Crystal record: RbNa2AgSO (Pmn21)

This crystal was modelled from RbNa2AuO2 (Pnnm) by replacing Au by Ag, then replacing 50% of the O by S in an ordered pattern.

Method
Structure relaxed by r2SCAN in a DFT program. Relaxed separately: the hybrid HSE06, PBEsol and the hybrid PBE0+SOC.

Computing times, on virtual CPUs of a shared AMD EPYC server
Method | k-points | One run
r2SCAN | 5×3×7 | 96 s on 1 CPU
PBEsol | 5×3×7 | 45 s on 1 CPU
r2SCAN+D3(BJ) | 5×3×7 | 59 s on 1 CPU
PBE0+SOC | 3×2×4 | 4.1 min on 8 CPUs
HSE06 | 3×2×4 | 62 s on 2 CPUs
One run is the wall time to compute the 12-atom cell from scratch, at fixed geometry with those k-points, plus any analysis of its bands, orbitals and charges, which differs between methods. Semilocal runs correct the energies, forces and stresses of PBE0+SOC and HSE06 for a coarse k-mesh, and a single run's time leaves them out.

The formation energy's elemental references include the S8 molecule. PBE0 is a global hybrid on PBE. PBE0 typically makes a semiconductor's gap 0.5 eV too wide. The HSE06 k-mesh is coarse, which can put its gap about 0.05 eV off.

Structure
The crystal is orthorhombic (Pmn21). Its primitive cell in POSCAR format:
RbNa2AgSO
1.0
6.2122 0 0
0 10.8341 0
0 0 4.2957
S O Na Rb Ag
2 2 4 2 2
Direct
0.2205 0.6589 0
0.2795 0.1589 0.5
0.7668 0.3525 0
0.7332 0.8525 0.5
0.4981 0.2234 0
0.5976 0.7894 0
0.9024 0.2894 0.5
0.0019 0.7234 0.5
0.0132 0.9803 0
0.4868 0.4803 0.5
0.9759 0.4955 0
0.5241 0.9955 0.5

Properties
Property | Method and value
Band gap (eV) | r2SCAN gives 2.10, HSE06 gives 2.75, PBEsol gives 1.71, PBE0+SOC gives 3.46
Formation energy (eV/atom) | r2SCAN gives −1.032, HSE06 gives −0.928, PBEsol gives −0.899
Volume per atom (Å³) | r2SCAN gives 24.09, HSE06 gives 24.53, PBEsol gives 23.85, PBE0+SOC gives 24.48
Mean static permittivity | r2SCAN gives 8.1, PBEsol gives 8.9
Bulk modulus (GPa) | HSE06 gives 25, PBEsol gives 25
Harmonic-mean electron mass (m_e) | r2SCAN gives 0.632, HSE06 gives 0.575, PBEsol gives 0.602
Harmonic-mean hole mass (m_e) | HSE06 gives 2.05, PBEsol gives 2.15

In r2SCAN the valence edge is mainly S p and O p.

Stability
At 0 K, r2SCAN finds no imaginary vibration at the zone centre.